Relaxed structures: CS2

Biaxial strain was applied to CS2 in the (001) plane. Positive strain is tensile. The atoms and the rest of the lattice relaxed, so that the only stress is the imposed one.

CS2 (Pa-3), -1.6% biaxial strain in the (001) plane, relaxed in HSE06+D3 (VASP):
{"group": "Pbca", "cell": {"a": 7.052, "b": 7.052, "c": 7.279}, "sites": [["C", "4a", 0, 0, 0], ["S", "8c", 0.1255, 0.1281, 0.1214]]}

CS2 (Pa-3), -1.6% biaxial strain in the (001) plane, relaxed in rev-vdW-DF2 (VASP):
{"group": "Pbca", "cell": {"a": 6.673, "b": 6.673, "c": 6.92}, "sites": [["C", "4a", 0, 0, 0], ["S", "8c", 0.1262, 0.1406, 0.1319]]}

CS2 (Pa-3), -1.6% biaxial strain in the (001) plane, relaxed in r2SCAN+D3(BJ) (VASP):
{"group": "Pbca", "cell": {"a": 6.696, "b": 6.696, "c": 6.934}, "sites": [["C", "4a", 0, 0, 0], ["S", "8c", 0.1275, 0.1374, 0.1304]]}

CS2 (Pa-3), -0.8% biaxial strain in the (001) plane, relaxed in HSE06+D3 (VASP):
{"group": "Pbca", "cell": {"a": 7.109, "b": 7.109, "c": 7.239}, "sites": [["C", "4a", 0, 0, 0], ["S", "8c", 0.1258, 0.1235, 0.1241]]}

CS2 (Pa-3), -0.8% biaxial strain in the (001) plane, relaxed in rev-vdW-DF2 (VASP):
{"group": "Pbca", "cell": {"a": 6.728, "b": 6.728, "c": 6.849}, "sites": [["C", "4a", 0, 0, 0], ["S", "8c", 0.1298, 0.1364, 0.1319]]}

CS2 (Pa-3), -0.8% biaxial strain in the (001) plane, relaxed in r2SCAN+D3(BJ) (VASP):
{"group": "Pbca", "cell": {"a": 6.75, "b": 6.75, "c": 6.862}, "sites": [["C", "4a", 0, 0, 0], ["S", "8c", 0.1295, 0.1344, 0.1308]]}

CS2 (Pa-3), +0.8% biaxial strain in the (001) plane, relaxed in HSE06+D3 (VASP):
{"group": "Pbca", "cell": {"a": 7.116, "b": 7.224, "c": 7.224}, "sites": [["C", "4a", 0, 0, 0], ["S", "8c", 0.1246, 0.1254, 0.1216]]}

CS2 (Pa-3), +0.8% biaxial strain in the (001) plane, relaxed in rev-vdW-DF2 (VASP):
{"group": "Pbca", "cell": {"a": 6.73, "b": 6.836, "c": 6.836}, "sites": [["C", "4a", 0, 0, 0], ["S", "8c", 0.1325, 0.1329, 0.131]]}

CS2 (Pa-3), +0.8% biaxial strain in the (001) plane, relaxed in r2SCAN+D3(BJ) (VASP):
{"group": "Pbca", "cell": {"a": 6.745, "b": 6.859, "c": 6.859}, "sites": [["C", "4a", 0, 0, 0], ["S", "8c", 0.1319, 0.1323, 0.1287]]}

CS2 (Pa-3), +1.6% biaxial strain in the (001) plane, relaxed in HSE06+D3 (VASP):
{"group": "Pbca", "cell": {"a": 7.044, "b": 7.281, "c": 7.281}, "sites": [["C", "4a", 0, 0, 0], ["S", "8c", 0.1249, 0.1253, 0.1206]]}

CS2 (Pa-3), +1.6% biaxial strain in the (001) plane, relaxed in rev-vdW-DF2 (VASP):
{"group": "Pbca", "cell": {"a": 6.675, "b": 6.89, "c": 6.89}, "sites": [["C", "4a", 0, 0, 0], ["S", "8c", 0.133, 0.1336, 0.1288]]}

CS2 (Pa-3), +1.6% biaxial strain in the (001) plane, relaxed in r2SCAN+D3(BJ) (VASP):
{"group": "Pbca", "cell": {"a": 6.697, "b": 6.914, "c": 6.914}, "sites": [["C", "4a", 0, 0, 0], ["S", "8c", 0.1328, 0.1326, 0.1264]]}

CS2 (Pa-3), +1.6% biaxial strain in the (001) plane, other dimensions held, relaxed in HSE06+D3 (VASP):
{"group": "Pbca", "cell": {"a": 7.167, "b": 7.281, "c": 7.281}, "sites": [["C", "4a", 0, 0, 0], ["S", "8c", 0.1257, 0.1249, 0.1181]]}

CS2 (Pa-3), +1.6% biaxial strain in the (001) plane, other dimensions held, relaxed in rev-vdW-DF2 (VASP):
{"group": "Pbca", "cell": {"a": 6.782, "b": 6.89, "c": 6.89}, "sites": [["C", "4a", 0, 0, 0], ["S", "8c", 0.1317, 0.1321, 0.1296]]}

CS2 (Pa-3), +1.6% biaxial strain in the (001) plane, other dimensions held, relaxed in r2SCAN+D3(BJ) (VASP):
{"group": "Pbca", "cell": {"a": 6.805, "b": 6.914, "c": 6.914}, "sites": [["C", "4a", 0, 0, 0], ["S", "8c", 0.131, 0.1314, 0.1273]]}
